Hg4MgSe2Te3 (Imm2)

This crystal was modelled from Hg4ZnSe2Te3 (Imm2; itself made from HgTe by substitution) by replacing Zn by Mg.

We optimised the atoms and lattice with plane-wave r2SCAN in our DFT code, keeping the symmetry. We then ran the hybrid HSE06 (VASP) on the result. For comparison we relaxed it with PBEsol (our DFT code) and the machine-learned potential PET-OMat-S.

Computing times, on virtual CPUs of a shared Intel Xeon server
Method | k-points | One run
r2SCAN (our DFT code) | 6×6×6 | 3.7 min on 2 CPUs
PBEsol (our DFT code) | 6×6×6 | 2.5 min on 2 CPUs
HSE06 (VASP) | 3×3×3 | not given
N12-SX (VASP) | 3×3×3 | not given
PET-OMat-S | n/a | under 1 s on 1 CPU
One run is the wall time to compute the 10-atom cell from scratch, at fixed geometry with those k-points, plus any analysis of its bands, orbitals and charges, which differs between methods.

Spin-orbit coupling is left out of the properties listed below, though the crystal holds Hg and Te.

Property | r2SCAN | HSE06 | PBEsol | PET-OMat-S
Band gap (eV) | 0.00 | 0.28 | 0.00 | n/a
Formation energy (eV/atom) | −0.412 | n/a | −0.325 | −0.337
Volume per atom (Å³) | 32.48 | n/a | 31.72 | 33.70
Bulk modulus (GPa) | n/a | n/a | n/a | 36
Highest TO phonon at Γ (cm⁻¹) | 265 | n/a | 266 | 251

It has no band gap in r2SCAN.

At 0 K, r2SCAN finds no imaginary vibration at the zone centre.

The crystal is orthorhombic (Imm2). Its primitive cell in POSCAR format:
Hg4MgSe2Te3
1.0
0 -4.546 0
0 0 4.5391
-15.7404 -2.273 -2.2695
Mg Se Te Hg
1 2 3 4
Direct
0.21 0.79 0.5799
0.8437 0.6563 0.3125
0.2507 0.2493 0.4987
0.6587 0.8413 0.6826
0.0513 0.4487 0.8975
0.444 0.056 0.1121
0.9978 0.0022 0.0044
0.3909 0.6091 0.2183
0.7977 0.2023 0.4045
0.6052 0.3948 0.7896

Mg has 2 Se at 2.61 and 2 Te at 2.79 Å.